Relaxed structures: Sc2InN3

One point defect at a time was put into Sc2InN3: N vacancy (next to 1 In and 5 Sc); Sc vacancy; O interstitial. The perfect cell has 30 atoms. Its lattice was held, and the atoms relaxed.

A neutral N vacancy (next to 1 In and 5 Sc) in Sc2InN3 (I4/mmm), 30-atom cell, spin-polarized, relaxed in PBE (VASP):
{"group": "I4", "cell": {"a": 7.236, "c": 13.833}, "sites": [["In", "2a", 0, 0, 0.7766], ["In", "8c", 0.103, 0.6984, 0.3017], ["N", "2a", 0, 0, 0.3026], ["N", "2a", 0, 0, 0.9725], ["N", "8c", 0.0994, 0.7043, 0.4748], ["N", "8c", 0.1016, 0.6966, 0.8014], ["N", "8c", 0.1018, 0.6992, 0.1296], ["Sc", "2a", 0, 0, 0.1302], ["Sc", "2a", 0, 0, 0.4586], ["Sc", "8c", 0.1027, 0.7035, 0.968], ["Sc", "8c", 0.1081, 0.6837, 0.6322]]}

A neutral Sc vacancy in Sc2InN3 (I4/mmm), 30-atom cell, spin-polarized, relaxed in PBE (VASP):
{"group": "I4", "cell": {"a": 7.236, "c": 13.833}, "sites": [["In", "2a", 0, 0, 0.8031], ["In", "8c", 0.0985, 0.7051, 0.3036], ["N", "2a", 0, 0, 0.2846], ["N", "2a", 0, 0, 0.6411], ["N", "2a", 0, 0, 0.9688], ["N", "8c", 0.1035, 0.6967, 0.8003], ["N", "8c", 0.1054, 0.6992, 0.1274], ["N", "8c", 0.1071, 0.6778, 0.4722], ["Sc", "2a", 0, 0, 0.1287], ["Sc", "8c", 0.0973, 0.704, 0.6302], ["Sc", "8c", 0.113, 0.6956, 0.9676]]}

A neutral O interstitial in Sc2InN3 (I4/mmm), 30-atom cell, relaxed in PBE (VASP):
31
Lattice="0 6.8648 -2.2883 0 2.2883 6.8648 6.9164 2.2883 -4.5765" pbc="T T T"
N 4.553 6.852 -4.62
N 4.639 9.164 -2.389
Sc 4.641 2.257 -2.307
Sc 2.371 4.572 -2.296
N 4.556 4.599 -2.303
In 6.752 4.574 -2.323
In 0.034 6.879 -2.284
N 2.412 6.897 -2.258
Sc 4.631 6.911 -2.271
Sc 2.317 2.295 -0.204
N 2.401 4.627 -0.053
N 0.057 2.311 -0.033
Sc 4.619 4.539 0.011
In 0.06 4.57 0.002
N 0.013 6.813 -0.036
Sc 2.346 6.844 0.009
N 4.566 6.901 -0.009
Sc 4.839 9.132 0.043
N 6.904 4.568 0.054
O 2.888 2.526 1.725
In 0.052 6.872 2.243
Sc 2.361 4.535 2.308
N 0.018 4.597 2.274
N 4.606 4.602 2.296
N 2.424 6.808 2.325
Sc 4.599 6.84 2.267
Sc 2.363 9.093 2.423
N 1.912 2.182 2.712
In 0.038 4.536 4.535
N 2.429 4.59 4.548
N 0.079 6.847 4.551
